Relaxed structures: PbF4

Hydrostatic pressure was applied to PbF4. The atoms and the lattice relaxed at each pressure.

PbF4 (I4/mmm), relaxed in PBEsol+D3(BJ) (GPAW):
{"group": "I4/mmm", "cell": {"a": 4.273, "c": 7.755}, "sites": [["F", "4c", 0, 0.5, 0], ["F", "4e", 0, 0, 0.2542], ["Pb", "2a", 0, 0, 0]]}

PbF4 (I4/mmm), relaxed in r2SCAN+D3(BJ) (VASP):
{"group": "I4/mmm", "cell": {"a": 4.28, "c": 7.774}, "sites": [["F", "4c", 0, 0.5, 0], ["F", "4e", 0, 0, 0.2571], ["Pb", "2a", 0, 0, 0]]}

PbF4 (I4/mmm), relaxed in vdW-DF-cx (SIESTA):
{"group": "I4/mmm", "cell": {"a": 4.388, "c": 8.026}, "sites": [["F", "4c", 0, 0.5, 0], ["F", "4e", 0, 0, 0.2518], ["Pb", "2a", 0, 0, 0]]}

PbF4 (I4/mmm), at 2 GPa, relaxed in PBEsol+D3(BJ) (GPAW):
{"group": "I4/mmm", "cell": {"a": 4.247, "c": 7.452}, "sites": [["F", "4c", 0, 0.5, 0], ["F", "4e", 0, 0, 0.2644], ["Pb", "2a", 0, 0, 0]]}

PbF4 (I4/mmm), at 2 GPa, relaxed in vdW-DF-cx (SIESTA):
{"group": "I4/mmm", "cell": {"a": 4.358, "c": 7.566}, "sites": [["F", "4c", 0, 0.5, 0], ["F", "4e", 0, 0, 0.267], ["Pb", "2a", 0, 0, 0]]}

PbF4 (I4/mmm), at 4 GPa, relaxed in PBE+D3(BJ) (Quantum ESPRESSO) (doubtful):
{"group": "I4/mmm", "cell": {"a": 4.274, "c": 7.507}, "sites": [["F", "4c", 0, 0.5, 0], ["F", "4e", 0, 0, 0.2637], ["Pb", "2a", 0, 0, 0]]}

PbF4 (I4/mmm), at 4 GPa, relaxed in PBEsol+D3(BJ) (GPAW):
{"group": "I4/mmm", "cell": {"a": 4.225, "c": 7.249}, "sites": [["F", "4c", 0, 0.5, 0], ["F", "4e", 0, 0, 0.2716], ["Pb", "2a", 0, 0, 0]]}

PbF4 (I4/mmm), at 4 GPa, relaxed in r2SCAN+D3(BJ) (VASP):
{"group": "I4/mmm", "cell": {"a": 4.238, "c": 7.314}, "sites": [["F", "4c", 0, 0.5, 0], ["F", "4e", 0, 0, 0.2728], ["Pb", "2a", 0, 0, 0]]}

PbF4 (I4/mmm), at 4 GPa, relaxed in vdW-DF-cx (SIESTA):
{"group": "I4/mmm", "cell": {"a": 4.333, "c": 7.295}, "sites": [["F", "4c", 0, 0.5, 0], ["F", "4e", 0, 0, 0.2765], ["Pb", "2a", 0, 0, 0]]}

PbF4 (I4/mmm), at 8 GPa, relaxed in PBE+D3(BJ) (Quantum ESPRESSO):
{"group": "I4/mmm", "cell": {"a": 4.234, "c": 7.173}, "sites": [["F", "4c", 0, 0.5, 0], ["F", "4e", 0, 0, 0.2753], ["Pb", "2a", 0, 0, 0]]}

PbF4 (I4/mmm), at 8 GPa, relaxed in PBEsol+D3(BJ) (GPAW):
{"group": "I4/mmm", "cell": {"a": 4.192, "c": 6.968}, "sites": [["F", "4c", 0, 0.5, 0], ["F", "4e", 0, 0, 0.2818], ["Pb", "2a", 0, 0, 0]]}

PbF4 (I4/mmm), at 8 GPa, relaxed in r2SCAN+D3(BJ) (VASP):
{"group": "I4/mmm", "cell": {"a": 4.207, "c": 7.042}, "sites": [["F", "4c", 0, 0.5, 0], ["F", "4e", 0, 0, 0.2826], ["Pb", "2a", 0, 0, 0]]}

PbF4 (I4/mmm), at 8 GPa, relaxed in vdW-DF-cx (SIESTA):
{"group": "I4/mmm", "cell": {"a": 4.296, "c": 6.977}, "sites": [["F", "4c", 0, 0.5, 0], ["F", "4e", 0, 0, 0.288], ["Pb", "2a", 0, 0, 0]]}
